Relaxed structures: Fe2Pt5Ni5

One point defect at a time was put into Fe2Pt5Ni5: Ni vacancy (next to 4 Ni and 8 Pt); Pt vacancy (next to 8 Ni and 4 Pt); Pt vacancy (next to 2 Fe, 7 Ni and 3 Pt). The perfect cell has 36 atoms. Its lattice was held, and the atoms relaxed.

Fe2Pt5Ni5 (C2/m), spin-polarized, relaxed in r2SCAN:
{"group": "C2/m", "cell": {"a": 11.462, "b": 3.687, "c": 8.329, "beta": 117.49}, "sites": [["Fe", "4i", 0.1587, 0.5, 0.995], ["Ni", "2a", 0, 0, 0], ["Ni", "4i", 0.0869, 0, 0.7623], ["Ni", "4i", 0.1665, 0, 0.4988], ["Pt", "2d", 0, 0.5, 0.5], ["Pt", "4i", 0.0806, 0.5, 0.2473], ["Pt", "4i", 0.2484, 0.5, 0.7605]]}

Fe2Pt5Ni5 (C2/m), spin-polarized, relaxed in PBEsol:
{"group": "C2/m", "cell": {"a": 11.286, "b": 3.649, "c": 8.296, "beta": 117.18}, "sites": [["Fe", "4i", 0.1623, 0.5, 0.9963], ["Ni", "2a", 0, 0, 0], ["Ni", "4i", 0.0871, 0, 0.7608], ["Ni", "4i", 0.1663, 0, 0.4983], ["Pt", "2d", 0, 0.5, 0.5], ["Pt", "4i", 0.0797, 0.5, 0.2456], ["Pt", "4i", 0.2487, 0.5, 0.7582]]}

A neutral Ni vacancy (next to 4 Ni and 8 Pt) in Fe2Pt5Ni5 (C2/m), 36-atom cell, spin-polarized, relaxed in r2SCAN:
35
Lattice="5.7311 -5.5306 0.003 -5.7311 -5.5306 -0.003 3.8491 0 -7.3862" pbc="T T T"
Fe 2.011 -9.198 -7.359
Ni 3.85 -7.381 -7.382
Fe 2.001 -5.531 -7.357
Ni 9.566 -5.531 -7.363
Ni 3.85 -3.68 -7.382
Fe 2.011 -1.863 -7.359
Ni 1.934 -7.38 -5.619
Pt 5.812 -7.368 -5.615
Pt 0.075 -5.531 -5.612
Pt 3.816 -5.531 -5.553
Ni 7.674 -5.531 -5.627
Ni 1.934 -3.681 -5.619
Pt 5.812 -3.693 -5.615
Pt 3.82 -9.219 -5.545
Pt 3.82 -1.842 -5.545
Pt 1.943 -9.244 -3.694
Ni 0.031 -7.383 -3.686
Ni 3.832 -7.396 -3.7
Pt 1.903 -5.531 -3.692
Ni 5.76 -5.531 -3.685
Ni 0.031 -3.679 -3.686
Ni 3.832 -3.666 -3.7
Pt 1.943 -1.817 -3.694
Pt 0.03 -9.223 -1.831
Pt -1.959 -7.362 -1.785
Ni 1.913 -7.384 -1.765
Ni -3.829 -5.531 -1.752
Pt 0.013 -5.531 -1.833
Pt 3.768 -5.531 -1.774
Pt -1.959 -3.699 -1.785
Ni 1.913 -3.678 -1.765
Pt 0.03 -1.838 -1.831
Fe 1.836 -9.219 -0.032
Fe 1.832 -5.531 -0.049
Fe 1.836 -1.842 -0.032

A neutral Ni vacancy (next to 4 Ni and 8 Pt) in Fe2Pt5Ni5 (C2/m), 36-atom cell, spin-polarized, relaxed in PBEsol:
35
Lattice="5.6429 -5.4738 0.0017 -5.6429 -5.4738 -0.0017 3.7915 0 -7.3794" pbc="T T T"
Fe 1.941 -9.1 -7.363
Ni 3.789 -7.302 -7.376
Fe 1.931 -5.474 -7.357
Ni 3.789 -3.646 -7.376
Fe 1.941 -1.848 -7.363
Ni 3.783 0 -7.362
Pt 3.759 -9.133 -5.551
Ni 1.901 -7.305 -5.599
Pt 5.712 -7.299 -5.588
Pt 0.062 -5.474 -5.577
Pt 3.756 -5.474 -5.567
Ni 7.542 -5.474 -5.63
Ni 1.901 -3.643 -5.599
Pt 5.712 -3.649 -5.588
Pt 3.759 -1.814 -5.551
Pt 1.916 -9.167 -3.691
Ni 0.031 -7.307 -3.677
Ni 3.77 -7.318 -3.702
Pt 1.888 -5.474 -3.687
Ni 5.663 -5.474 -3.678
Ni 0.031 -3.641 -3.677
Ni 3.77 -3.629 -3.702
Pt 1.916 -1.781 -3.691
Pt 0.034 -9.122 -1.817
Pt -1.916 -7.277 -1.804
Ni 1.895 -7.31 -1.777
Ni -3.766 -5.474 -1.755
Pt 0.024 -5.474 -1.825
Pt 3.724 -5.474 -1.786
Pt -1.916 -3.671 -1.804
Ni 1.895 -3.638 -1.777
Pt 0.034 -1.826 -1.817
Fe 1.843 -9.124 -0.022
Fe 1.842 -5.474 -0.037
Fe 1.843 -1.823 -0.022

A neutral Pt vacancy (next to 8 Ni and 4 Pt) in Fe2Pt5Ni5 (C2/m), 36-atom cell, spin-polarized, relaxed in r2SCAN:
{"group": "C2/m", "cell": {"a": 11.462, "b": 11.061, "c": 8.329, "beta": 117.49}, "sites": [["Fe", "4i", 0.1554, 0.5, 0.9932], ["Fe", "8j", 0.1601, 0.1662, 0.9964], ["Ni", "2a", 0, 0, 0], ["Ni", "4g", 0, 0.3338, 0], ["Ni", "4i", 0.0859, 0, 0.7609], ["Ni", "4i", 0.1711, 0, 0.4986], ["Ni", "8j", 0.086, 0.3325, 0.7593], ["Ni", "8j", 0.1635, 0.3345, 0.5003], ["Pt", "4h", 0, 0.1685, 0.5], ["Pt", "4i", 0.0775, 0.5, 0.2578], ["Pt", "4i", 0.2424, 0.5, 0.7541], ["Pt", "8j", 0.0813, 0.166, 0.2473], ["Pt", "8j", 0.2495, 0.1649, 0.7601]]}

A neutral Pt vacancy (next to 8 Ni and 4 Pt) in Fe2Pt5Ni5 (C2/m), 36-atom cell, spin-polarized, relaxed in PBEsol:
{"group": "C2/m", "cell": {"a": 11.286, "b": 10.948, "c": 8.296, "beta": 117.18}, "sites": [["Fe", "4i", 0.1593, 0.5, 0.9954], ["Fe", "8j", 0.1631, 0.1663, 0.9973], ["Ni", "2a", 0, 0, 0], ["Ni", "4g", 0, 0.3343, 0], ["Ni", "4i", 0.087, 0, 0.7617], ["Ni", "4i", 0.1704, 0, 0.4981], ["Ni", "8j", 0.0855, 0.3312, 0.7575], ["Ni", "8j", 0.1633, 0.3335, 0.4995], ["Pt", "4h", 0, 0.1661, 0.5], ["Pt", "4i", 0.0752, 0.5, 0.2571], ["Pt", "4i", 0.2383, 0.5, 0.7493], ["Pt", "8j", 0.0817, 0.1654, 0.2463], ["Pt", "8j", 0.2499, 0.3352, 0.2423]]}

A neutral Pt vacancy (next to 2 Fe, 7 Ni and 3 Pt) in Fe2Pt5Ni5 (C2/m), 36-atom cell, spin-polarized, relaxed in r2SCAN:
35
Lattice="5.7311 -5.5306 0.003 -5.7311 -5.5306 -0.003 3.8491 0 -7.3862" pbc="T T T"
Fe 1.994 -9.208 -7.352
Ni -1.877 -5.531 -7.387
Fe 1.994 -1.854 -7.352
Pt 3.822 -9.208 -5.556
Ni 1.936 -7.374 -5.61
Pt 5.804 -7.354 -5.638
Pt 0.094 -5.531 -5.582
Pt 3.779 -5.531 -5.562
Ni 7.678 -5.531 -5.638
Ni 1.936 -3.687 -5.61
Pt 5.804 -3.708 -5.638
Pt 3.822 -1.854 -5.556
Pt 1.927 -9.232 -3.692
Ni 0.004 -7.364 -3.655
Ni 3.822 -7.369 -3.696
Ni -1.86 -5.531 -3.693
Ni 5.729 -5.531 -3.681
Ni 0.004 -3.697 -3.655
Ni 3.822 -3.692 -3.696
Pt 1.927 -1.829 -3.692
Pt 1.814 -5.531 -3.574
Pt 0.027 -9.205 -1.818
Ni 1.918 -7.393 -1.766
Pt -1.888 -7.321 -1.799
Ni -3.789 -5.531 -1.765
Pt 3.747 -5.531 -1.761
Pt -1.888 -3.74 -1.799
Ni 1.918 -3.669 -1.766
Pt 0.027 -1.856 -1.818
Fe 1.727 -5.531 -0.118
Fe 1.858 -9.242 -0.023
Ni 0.023 -7.349 -0.035
Fe -1.793 -5.531 -0.021
Ni 0.023 -3.712 -0.035
Fe 1.858 -1.819 -0.023

A neutral Pt vacancy (next to 2 Fe, 7 Ni and 3 Pt) in Fe2Pt5Ni5 (C2/m), 36-atom cell, spin-polarized, relaxed in PBEsol:
35
Lattice="5.6429 -5.4738 0.0017 -5.6429 -5.4738 -0.0017 3.7915 0 -7.3794" pbc="T T T"
Fe 1.937 -9.104 -7.362
Fe 1.937 -1.844 -7.362
Pt 3.763 -9.115 -5.57
Ni 1.901 -7.298 -5.591
Pt 5.708 -7.283 -5.608
Pt 0.082 -5.474 -5.579
Pt 3.726 -5.474 -5.555
Ni 7.547 -5.474 -5.637
Pt 5.708 -3.665 -5.608
Ni 1.901 -3.65 -5.591
Pt 3.763 -1.833 -5.57
Pt 1.903 -9.137 -3.684
Ni 0.01 -7.296 -3.659
Ni 3.76 -7.294 -3.69
Ni -1.826 -5.474 -3.712
Ni 5.645 -5.474 -3.669
Ni 0.01 -3.652 -3.659
Ni 3.76 -3.654 -3.69
Pt 1.903 -1.811 -3.684
Pt 1.794 -5.474 -3.58
Pt 0.026 -9.107 -1.809
Ni 1.884 -7.307 -1.76
Pt -1.84 -7.215 -1.801
Ni -3.738 -5.474 -1.768
Pt 3.699 -5.474 -1.775
Pt -1.84 -3.732 -1.801
Ni 1.884 -3.641 -1.76
Pt 0.026 -1.84 -1.809
Fe 1.738 -5.474 -0.104
Fe 1.862 -9.13 -0.028
Ni 0.017 -7.272 -0.029
Fe -1.797 -5.474 -0.006
Ni 5.643 -5.474 -0.004
Ni 0.017 -3.676 -0.029
Fe 1.862 -1.818 -0.028
